Relaxed structures: Co3CuAl4

Films of Co3CuAl4 with (110) faces were cut to different thicknesses. Each has the bulk's composition, and bare surfaces. The in-plane lattice was held at the bulk's, and all atoms relaxed.

Co3CuAl4 (P4/mmm), relaxed in r2SCAN+rVV10:
{"group": "P4/mmm", "cell": {"a": 2.817, "c": 11.67}, "sites": [["Al", "2h", 0.5, 0.5, 0.1215], ["Al", "2h", 0.5, 0.5, 0.3638], ["Co", "1a", 0, 0, 0], ["Co", "2g", 0, 0, 0.2436], ["Cu", "1b", 0, 0, 0.5]]}

The (110) surface of Co3CuAl4 (P4/mmm), 4.0 Å film, relaxed in r2SCAN:
16
Lattice="11.7007 0 0 0 3.9914 0 0 0 14.9947" pbc="T T F"
Al 1.444 0 6.479
Al 4.274 0 6.45
Al 7.426 0 6.45
Al 10.257 0 6.479
Co 2.909 1.996 6.533
Cu 5.85 1.996 6.459
Co 8.792 1.996 6.533
Co 0 1.996 6.555
Co 0 0 8.44
Co 2.909 0 8.462
Cu 5.85 0 8.535
Co 8.792 0 8.462
Al 1.444 1.996 8.515
Al 4.274 1.996 8.544
Al 7.426 1.996 8.544
Al 10.257 1.996 8.515

The (110) surface of Co3CuAl4 (P4/mmm), 4.0 Å film, relaxed in PBEsol:
16
Lattice="11.6998 0 0 0 3.9894 0 0 0 14.9947" pbc="T T F"
Al 1.435 0 6.431
Al 4.265 0 6.433
Al 7.435 0 6.433
Al 10.265 0 6.431
Cu 5.85 1.995 6.493
Co 0 1.995 6.59
Co 2.885 1.995 6.561
Co 8.814 1.995 6.561
Co 0 0 8.404
Co 2.885 0 8.433
Co 8.814 0 8.433
Cu 5.85 0 8.502
Al 1.435 1.995 8.564
Al 4.265 1.995 8.562
Al 7.435 1.995 8.562
Al 10.265 1.995 8.564

The (110) surface of Co3CuAl4 (P4/mmm), 4.0 Å film, relaxed in r2SCAN+rVV10:
16
Lattice="11.6702 0 0 0 3.984 0 0 0 14.9947" pbc="T T F"
Al 4.264 0 6.445
Al 7.406 0 6.445
Al 1.44 0 6.472
Al 10.23 0 6.472
Co 2.899 1.992 6.538
Cu 5.835 1.992 6.471
Co 8.771 1.992 6.538
Co 0 1.992 6.561
Co 0 0 8.434
Co 2.899 0 8.457
Cu 5.835 0 8.524
Co 8.771 0 8.457
Al 1.44 1.992 8.523
Al 10.23 1.992 8.523
Al 4.264 1.992 8.55
Al 7.406 1.992 8.55

The (110) surface of Co3CuAl4 (P4/mmm), 6.0 Å film, relaxed in r2SCAN:
24
Lattice="11.7007 0 0 0 3.9914 0 0 0 16.9894" pbc="T T F"
Al 1.419 0 6.429
Al 4.244 0 6.437
Al 7.457 0 6.437
Al 10.282 0 6.429
Cu 5.85 1.996 6.527
Co 0 1.996 6.582
Co 2.85 1.996 6.573
Co 8.851 1.996 6.573
Co 0 0 8.495
Co 2.842 0 8.495
Cu 5.85 0 8.495
Co 8.859 0 8.495
Al 1.423 1.996 8.495
Al 4.249 1.996 8.495
Al 7.452 1.996 8.495
Al 10.277 1.996 8.495
Co 0 1.996 10.407
Co 2.85 1.996 10.416
Co 8.851 1.996 10.416
Cu 5.85 1.996 10.463
Al 1.419 0 10.56
Al 4.244 0 10.553
Al 7.457 0 10.553
Al 10.282 0 10.56

The (110) surface of Co3CuAl4 (P4/mmm), 6.0 Å film, relaxed in PBEsol:
24
Lattice="11.6998 0 0 0 3.9894 0 0 0 16.9894" pbc="T T F"
Al 1.416 0 6.421
Al 4.239 0 6.428
Al 7.46 0 6.428
Al 10.284 0 6.421
Cu 5.85 1.995 6.53
Co 0 1.995 6.585
Co 2.851 1.995 6.579
Co 8.849 1.995 6.579
Co 0 0 8.495
Co 2.849 0 8.495
Cu 5.85 0 8.495
Co 8.851 0 8.495
Al 1.423 1.995 8.495
Al 4.249 1.995 8.495
Al 7.45 1.995 8.495
Al 10.277 1.995 8.495
Co 0 1.995 10.404
Co 2.851 1.995 10.411
Co 8.849 1.995 10.411
Cu 5.85 1.995 10.46
Al 1.416 0 10.569
Al 4.239 0 10.562
Al 7.46 0 10.562
Al 10.284 0 10.569

The (110) surface of Co3CuAl4 (P4/mmm), 6.0 Å film, relaxed in r2SCAN+rVV10:
24
Lattice="11.6702 0 0 0 3.984 0 0 0 16.9894" pbc="T T F"
Al 1.416 0 6.427
Al 4.236 0 6.432
Al 7.434 0 6.432
Al 10.254 0 6.427
Cu 5.835 1.992 6.528
Co 0 1.992 6.585
Co 2.845 1.992 6.576
Co 8.825 1.992 6.576
Co 0 0 8.495
Co 2.839 0 8.495
Cu 5.835 0 8.495
Co 8.832 0 8.495
Al 1.422 1.992 8.495
Al 4.241 1.992 8.495
Al 7.429 1.992 8.495
Al 10.249 1.992 8.495
Co 0 1.992 10.404
Co 2.845 1.992 10.414
Co 8.825 1.992 10.414
Cu 5.835 1.992 10.462
Al 1.416 0 10.562
Al 4.236 0 10.558
Al 7.434 0 10.558
Al 10.254 0 10.562

The (110) surface of Co3CuAl4 (P4/mmm), 8.0 Å film, relaxed in r2SCAN:
32
Lattice="11.7007 0 0 0 3.9914 0 0 0 18.9841" pbc="T T F"
Al 1.417 0 6.41
Al 4.24 0 6.435
Al 7.461 0 6.435
Al 10.284 0 6.41
Cu 5.85 1.996 6.527
Co 0 1.996 6.576
Co 2.837 1.996 6.579
Co 8.863 1.996 6.579
Co 0 0 8.503
Co 2.831 0 8.515
Cu 5.85 0 8.517
Co 8.87 0 8.515
Al 1.411 1.996 8.492
Al 4.235 1.996 8.481
Al 7.466 1.996 8.481
Al 10.29 1.996 8.492
Al 1.411 0 10.492
Al 4.235 0 10.503
Al 7.466 0 10.503
Al 10.29 0 10.492
Co 0 1.996 10.481
Co 2.831 1.996 10.469
Cu 5.85 1.996 10.467
Co 8.87 1.996 10.469
Co 0 0 12.408
Co 2.837 0 12.405
Co 8.863 0 12.405
Cu 5.85 0 12.457
Al 4.24 1.996 12.549
Al 7.461 1.996 12.549
Al 1.417 1.996 12.574
Al 10.284 1.996 12.574

The (110) surface of Co3CuAl4 (P4/mmm), 8.0 Å film, relaxed in PBEsol:
32
Lattice="11.6998 0 0 0 3.9894 0 0 0 18.9841" pbc="T T F"
Al 1.414 0 6.395
Al 4.23 0 6.427
Al 7.47 0 6.427
Al 10.286 0 6.395
Cu 5.85 1.995 6.539
Co 0 1.995 6.579
Co 2.833 1.995 6.585
Co 8.866 1.995 6.585
Co 0 0 8.499
Co 2.832 0 8.515
Cu 5.85 0 8.512
Co 8.868 0 8.515
Al 1.408 1.995 8.497
Al 4.23 1.995 8.484
Al 7.47 1.995 8.484
Al 10.292 1.995 8.497
Al 1.408 0 10.487
Al 4.23 0 10.5
Al 7.47 0 10.5
Al 10.292 0 10.487
Co 0 1.995 10.485
Co 2.832 1.995 10.469
Cu 5.85 1.995 10.472
Co 8.868 1.995 10.469
Co 0 0 12.406
Co 2.833 0 12.399
Cu 5.85 0 12.446
Co 8.866 0 12.399
Al 1.414 1.995 12.589
Al 4.23 1.995 12.558
Al 7.47 1.995 12.558
Al 10.286 1.995 12.589

The (110) surface of Co3CuAl4 (P4/mmm), 8.0 Å film, relaxed in r2SCAN+rVV10:
32
Lattice="11.6702 0 0 0 3.984 0 0 0 18.9841" pbc="T T F"
Al 1.414 0 6.408
Al 4.232 0 6.432
Al 7.438 0 6.432
Al 10.257 0 6.408
Cu 5.835 1.992 6.531
Co 0 1.992 6.581
Co 2.832 1.992 6.583
Co 8.838 1.992 6.583
Co 0 0 8.504
Co 2.826 0 8.516
Cu 5.835 0 8.517
Co 8.844 0 8.516
Al 1.408 1.992 8.495
Al 4.227 1.992 8.483
Al 7.443 1.992 8.483
Al 10.262 1.992 8.495
Al 1.408 0 10.489
Al 4.227 0 10.501
Al 7.443 0 10.501
Al 10.262 0 10.489
Co 0 1.992 10.48
Co 2.826 1.992 10.468
Cu 5.835 1.992 10.467
Co 8.844 1.992 10.468
Co 0 0 12.403
Co 2.832 0 12.401
Co 8.838 0 12.401
Cu 5.835 0 12.453
Al 1.414 1.992 12.576
Al 4.232 1.992 12.552
Al 7.438 1.992 12.552
Al 10.257 1.992 12.576

The (110) surface of Co3CuAl4 (P4/mmm), 10.0 Å film, relaxed in r2SCAN:
40
Lattice="11.7007 0 0 0 3.9914 0 0 0 20.9788" pbc="T T F"
Al 1.412 0 6.405
Al 4.237 0 6.421
Al 7.463 0 6.421
Al 10.288 0 6.405
Cu 5.85 1.996 6.512
Co 0 1.996 6.582
Co 2.837 1.996 6.584
Co 8.864 1.996 6.584
Co 0 0 8.51
Co 2.836 0 8.524
Cu 5.85 0 8.501
Co 8.865 0 8.524
Al 1.413 1.996 8.49
Al 4.243 1.996 8.474
Al 7.458 1.996 8.474
Al 10.287 1.996 8.49
Al 1.407 0 10.489
Al 4.237 0 10.489
Al 7.464 0 10.489
Al 10.294 0 10.489
Co 0 1.996 10.489
Co 2.838 1.996 10.489
Cu 5.85 1.996 10.489
Co 8.863 1.996 10.489
Co 0 0 12.469
Co 2.836 0 12.455
Cu 5.85 0 12.478
Co 8.865 0 12.455
Al 1.413 1.996 12.489
Al 4.243 1.996 12.505
Al 7.458 1.996 12.505
Al 10.287 1.996 12.489
Co 0 1.996 14.397
Co 2.837 1.996 14.395
Co 8.864 1.996 14.395
Cu 5.85 1.996 14.467
Al 1.412 0 14.574
Al 4.237 0 14.558
Al 7.463 0 14.558
Al 10.288 0 14.574

The (110) surface of Co3CuAl4 (P4/mmm), 10.0 Å film, relaxed in PBEsol:
40
Lattice="11.6998 0 0 0 3.9894 0 0 0 20.9788" pbc="T T F"
Al 1.407 0 6.387
Al 4.227 0 6.41
Al 7.473 0 6.41
Al 10.293 0 6.387
Cu 5.85 1.995 6.521
Co 0 1.995 6.591
Co 2.829 1.995 6.593
Co 8.871 1.995 6.593
Co 0 0 8.507
Co 2.839 0 8.522
Cu 5.85 0 8.491
Co 8.861 0 8.522
Al 1.413 1.995 8.499
Al 4.241 1.995 8.475
Al 7.459 1.995 8.475
Al 10.287 1.995 8.499
Al 1.407 0 10.489
Al 4.235 0 10.489
Al 7.465 0 10.489
Al 10.293 0 10.489
Co 0 1.995 10.489
Co 2.844 1.995 10.489
Cu 5.85 1.995 10.489
Co 8.856 1.995 10.489
Co 0 0 12.471
Co 2.839 0 12.457
Cu 5.85 0 12.488
Co 8.861 0 12.457
Al 1.413 1.995 12.48
Al 4.241 1.995 12.504
Al 7.459 1.995 12.504
Al 10.287 1.995 12.48
Co 0 1.995 14.388
Co 2.829 1.995 14.386
Co 8.871 1.995 14.386
Cu 5.85 1.995 14.458
Al 1.407 0 14.592
Al 4.227 0 14.569
Al 7.473 0 14.569
Al 10.293 0 14.592

The (110) surface of Co3CuAl4 (P4/mmm), 10.0 Å film, relaxed in r2SCAN+rVV10:
40
Lattice="11.6702 0 0 0 3.984 0 0 0 20.9788" pbc="T T F"
Al 1.409 0 6.405
Al 4.229 0 6.419
Al 7.441 0 6.419
Al 10.261 0 6.405
Cu 5.835 1.992 6.518
Co 0 1.992 6.589
Co 2.831 1.992 6.59
Co 8.839 1.992 6.59
Co 0 0 8.513
Co 2.831 0 8.526
Cu 5.835 0 8.502
Co 8.839 0 8.526
Al 1.411 1.992 8.494
Al 4.236 1.992 8.477
Al 7.435 1.992 8.477
Al 10.259 1.992 8.494
Al 1.404 0 10.489
Al 4.23 0 10.489
Al 7.441 0 10.489
Al 10.266 0 10.489
Co 0 1.992 10.489
Co 2.833 1.992 10.489
Cu 5.835 1.992 10.489
Co 8.837 1.992 10.489
Co 0 0 12.466
Co 2.831 0 12.453
Cu 5.835 0 12.477
Co 8.839 0 12.453
Al 1.411 1.992 12.484
Al 4.236 1.992 12.501
Al 7.435 1.992 12.501
Al 10.259 1.992 12.484
Co 0 1.992 14.39
Co 2.831 1.992 14.389
Co 8.839 1.992 14.389
Cu 5.835 1.992 14.46
Al 1.409 0 14.574
Al 4.229 0 14.559
Al 7.441 0 14.559
Al 10.261 0 14.574
